PdAgZn2 (Fm-3m)

The starting structure is a calculated one from the Alexandria database (agm002193024).

How was it computed?
Our DFT code relaxed the cell in r2SCAN, with our DFT code's soft PAW datasets, plane waves to 500 eV, Gaussian smearing of 0.1 eV. A copy was also relaxed with the hybrid HSE06 (our DFT code).

Computing times, on virtual CPUs of a shared AMD EPYC server
Method | k-points | One run
r2SCAN (our DFT code) | 10×10×10 | 16 s on 1 CPU
revTPSS (VASP) | 10×10×10 | not given
HSE06 (our DFT code) | 8×8×8 | 29 s on 4 CPUs
HISS (our DFT code) | 8×8×8 | 26 s on 4 CPUs
One run is the wall time to compute the 4-atom cell from scratch, at fixed geometry with those k-points, plus any analysis of its bands, orbitals and charges, which differs between methods.

The plasma energy is the unscreened one, from the bands' slopes on the Fermi surface, which was sampled on a fine grid of its own, and not on the k-mesh. It is not the plasmon's energy, which is shifted by transitions between bands. Among metals that have been measured, Drude fits to optical data mostly come within 10% of such values for simple and noble metals. They are up to about 40% lower for transition metals and their compounds, and lower still for strongly correlated ones. The resistivity is only the part that phonons cause in a perfect, ordered crystal, by the Boltzmann equation with harmonic phonons and no thermal expansion. ABINIT's is scaled to our DFT code's PBEsol plasma energy. In tests, half of 74 compounds measured 1.1 to 2 times r2SCAN's value, or 1.2 to 2.1 times PBEsol's, in part from their defects. A quarter measured more, carbides often several times as much, and a few about a third less than was computed. HSE06 tends to make a metal's bands too wide and its moments too large, so a GGA is often nearer to measurement.

Where are the atoms?
The crystal is cubic (Fm-3m). Its primitive cell in fractional coordinates:
a, b, c = 4.361, 4.361, 4.361 Å; α, β, γ = 60°, 60°, 60°
Zn 0.25 0.25 0.25
Zn 0.75 0.75 0.75
Pd 0 0 0
Ag 0.5 0.5 0.5

What does the calculation predict?
Property | Method and value
Formation energy (eV/atom) | r2SCAN gives −0.299, HSE06 gives −0.386
Volume per atom (Å³) | r2SCAN gives 14.66, HSE06 gives 15.02
Resistivity from phonons at 300 K (mean over directions), in μΩ cm | r2SCAN gives 6.04
Drude plasma energy (mean over directions), in eV | r2SCAN gives 8.99

It has no band gap in r2SCAN. It has none in HSE06 or HISS either.

What is known of its stability?
At 0 K, r2SCAN finds no imaginary vibration in a supercell of 256 atoms.